Relaxed structures: Cl

In pure Cl, every Cl atom was replaced by F, Br or I. Each began in the structure of Cl, and the atoms and the lattice relaxed within its symmetry.

Cl (Cmce), relaxed in r2SCAN+D3(BJ) (VASP):
{"group": "Cmce", "cell": {"a": 6.298, "b": 4.066, "c": 8.172}, "sites": [["Cl", "8f", 0, 0.1219, 0.6063]]}

Cl (Cmce), relaxed in rev-vdW-DF2 (Quantum ESPRESSO):
{"group": "Cmce", "cell": {"a": 6.385, "b": 4.017, "c": 8.053}, "sites": [["Cl", "8f", 0, 0.1293, 0.6098]]}

Cl (Cmce), relaxed in PBEsol+D3(BJ) (VASP):
{"group": "Cmce", "cell": {"a": 6.322, "b": 3.826, "c": 7.901}, "sites": [["Cl", "8f", 0, 0.1306, 0.6113]]}

Cl (Cmce), relaxed in LDA (SIESTA):
{"group": "Cmce", "cell": {"a": 5.812, "b": 3.672, "c": 7.683}, "sites": [["Cl", "8f", 0, 0.1499, 0.6158]]}

F (Cmce), relaxed in r2SCAN+D3(BJ) (VASP):
{"group": "Cmce", "cell": {"a": 4.912, "b": 3.244, "c": 6.446}, "sites": [["F", "8f", 0, 0.0981, 0.5981]]}

F (Cmce), relaxed in rev-vdW-DF2 (Quantum ESPRESSO):
{"group": "Cmce", "cell": {"a": 5.282, "b": 3.429, "c": 6.544}, "sites": [["F", "8f", 0, 0.0959, 0.597]]}

F (Cmce), relaxed in LDA (SIESTA):
{"group": "Cmce", "cell": {"a": 4.523, "b": 2.94, "c": 5.866}, "sites": [["F", "8f", 0, 0.1184, 0.607]]}

Br (Cmce), unstable to distortion according to a learned potential, relaxed in r2SCAN+D3(BJ) (VASP):
{"group": "Cmce", "cell": {"a": 6.86, "b": 4.193, "c": 8.686}, "sites": [["Br", "8f", 0, 0.1435, 0.6165]]}

Br (Cmce), unstable to distortion according to a learned potential, relaxed in rev-vdW-DF2 (Quantum ESPRESSO):
{"group": "Cmce", "cell": {"a": 6.89, "b": 4.156, "c": 8.598}, "sites": [["Br", "8f", 0, 0.154, 0.6194]]}

Br (Cmce), unstable to distortion according to a learned potential, relaxed in LDA (SIESTA):
{"group": "Cmce", "cell": {"a": 6.258, "b": 3.909, "c": 8.371}, "sites": [["Br", "8f", 0, 0.1746, 0.622]]}

I (Cmce), unstable to distortion according to a learned potential, relaxed in r2SCAN+D3(BJ) (VASP):
{"group": "Cmce", "cell": {"a": 7.448, "b": 4.568, "c": 9.77}, "sites": [["I", "8f", 0, 0.16, 0.6206]]}

I (Cmce), unstable to distortion according to a learned potential, relaxed in rev-vdW-DF2 (Quantum ESPRESSO):
{"group": "Cmce", "cell": {"a": 7.419, "b": 4.55, "c": 9.705}, "sites": [["I", "8f", 0, 0.1698, 0.6222]]}

I (Cmce), unstable to distortion according to a learned potential, relaxed in PBEsol+D3(BJ) (VASP):
{"group": "Cmce", "cell": {"a": 6.979, "b": 4.304, "c": 9.499}, "sites": [["I", "8f", 0, 0.1809, 0.6231]]}

I (Cmce), unstable to distortion according to a learned potential, relaxed in HSE06+D3 (VASP):
{"group": "Cmce", "cell": {"a": 7.933, "b": 4.703, "c": 9.78}, "sites": [["I", "8f", 0, 0.1489, 0.6187]]}

I (Cmce), unstable to distortion according to a learned potential, relaxed in LDA (SIESTA):
{"group": "Cmce", "cell": {"a": 6.787, "b": 4.325, "c": 9.481}, "sites": [["I", "8f", 0, 0.1958, 0.624]]}
